Crystal record: TiNbInC (P-6m2)

The starting structure is that of Ti2InC (P6_3/mmc), with half of the Ti replaced by Nb in one ordered arrangement.

The geometry is from PBE (420 eV cutoff) under symmetry constraints. Values from the machine-learned potential PET-OMat-S follow a separate relaxation.

Computing times, on virtual CPUs of a shared Intel Xeon (Granite Rapids) server
Method | k-points | One run
PBE | 13×13×3 | 63 s on 1 CPU
r2SCAN | 13×13×3 | 49 s on 1 CPU
PET-OMat-S | n/a | under 1 s on 1 CPU
One run is the wall time to compute the 8-atom cell from scratch, at fixed geometry with those k-points, plus any analysis of its bands, orbitals and charges, which differs between methods.

The density of states is a broadened average over interpolated bands, and can be 20% or more from the value at the Fermi level itself. The formation energy's elemental references include diamond-cubic C.

data_TiNbInC
_symmetry_space_group_name_H-M 'P-6m2'
_symmetry_Int_Tables_number 187
_cell_length_a 3.143
_cell_length_b 3.143
_cell_length_c 14.479
_cell_angle_alpha 90
_cell_angle_beta 90
_cell_angle_gamma 120
loop_
_atom_site_label
_atom_site_fract_x
_atom_site_fract_y
_atom_site_fract_z
C1 0 0 0.2564
Ti1 0.6667 0.3333 0.332
Nb1 0.3333 0.6667 0.1697
In1 0.6667 0.3333 0
In2 0.3333 0.6667 0.5

At 0 K, PBE finds no imaginary vibration at the zone centre.

Property | PBE | PET-OMat-S
Formation energy (eV/atom) | −0.622 | −0.593
Volume per atom (Å³) | 15.49 | 15.63
Bulk modulus (GPa) | 146 | 130
Density of states at E_F (states/eV per atom) | 0.37 | n/a
Shear modulus (GPa) | 91 | 89
Highest phonon at Γ (cm⁻¹) | 622 | 637

It has no band gap in PBE, and the states at the Fermi level are mainly Ti d and Nb d.